V3RuTe6 (R-3)

V3RuTe6 was derived from Ti2Te3 (R-3) by replacing Ti by Ru, then replacing 75% of the Ru by V in an ordered pattern.

PBEsol: plane-wave DFT (our DFT code), gave the structure
HSE06: hybrid DFT (our DFT code), relaxed for itself
PET-OMat-S: machine-learned potential, relaxed for itself
r2SCAN: meta-GGA DFT (our DFT code), relaxed for itself

Computing times, on virtual CPUs of a shared AMD EPYC server
Method | k-points | One run
PBEsol (our DFT code) | 6×6×6 | 1.8 min on 1 CPU
r2SCAN (our DFT code) | 6×6×6 | 71 s on 2 CPUs
HSE06 (our DFT code) | 6×6×6 | 71 s on 16 CPUs
PET-OMat-S | n/a | under 1 s on 1 CPU
PBEsol+DMFT (w2dynamics) | 6×6×6 | not given
One run is the wall time to compute the 10-atom cell from scratch, at fixed geometry with those k-points, plus any analysis of its bands, orbitals and charges, which differs between methods. DMFT's k-points and times are for primitive cells, which can have fewer atoms, and one run covers its bands and all the iterations of its loop.

A machine-learned potential finds that this structure, once disturbed, distorts and gains at least 23 meV per atom. HSE06 tends to make a metal's bands too wide and its moments too large, so a GGA is often nearer to measurement. The density of states is a broadened average over interpolated bands, and can be 20% or more from the value at the Fermi level itself. Bulk V3RuTe6 was computed with parallel spins. At its relaxed geometry under PBEsol, the lower of two antiparallel starts ends about 30 meV per magnetic atom lower, so the moment, gap and stability given are not the ground state's.

Method | Formation energy (eV/atom) | Spin moment per atom (μB) | Volume per atom (Å³) | Density of states within 0.4 eV of E_F (states/eV per atom)
PBEsol | −0.247 | 0.51 | 22.44 | 0.88
HSE06 | −0.623 | 0.61 | 24.29 | 0.37
PET-OMat-S | −0.239 | n/a | 23.90 | n/a
r2SCAN | −0.427 | 0.56 | 24.09 | 0.78

It has no band gap in PBEsol, and the states at the Fermi level are mainly V d. It has none in HSE06 either. Local-orbital PBEsol in the program CP2K has no result, as it didn't converge within the allowed steps. Dynamical mean-field theory (PBEsol+DMFT in w2dynamics; U = 4.7 eV and J = 0.62 eV on Ru d; U = 4.9 eV and J = 0.64 eV on V d; a static U of 2 eV on Te p) describes the paramagnet at 600 K. Such results depend on U and J, and some true Mott insulators stay metals. The paramagnet is a metal whose quasiparticles are damped, so its mass enhancement is rough. It has a mass enhancement of 3.7 and unscreened d moments of up to 1.9 μB.

At 0 K, PBEsol finds it unstable against strain.

{"space_group": "R-3 (No. 148, hexagonal axes)", "abc_angstrom": [6.645, 6.645, 17.61], "angles": [90, 90, 120], "sites": [["Ru", "3a", 0, 0, 0], ["V", "3b", 0, 0, 0.5], ["V", "6c", 0, 0, 0.1632], ["Te", "18f", 0.0102, 0.3316, 0.2543]]}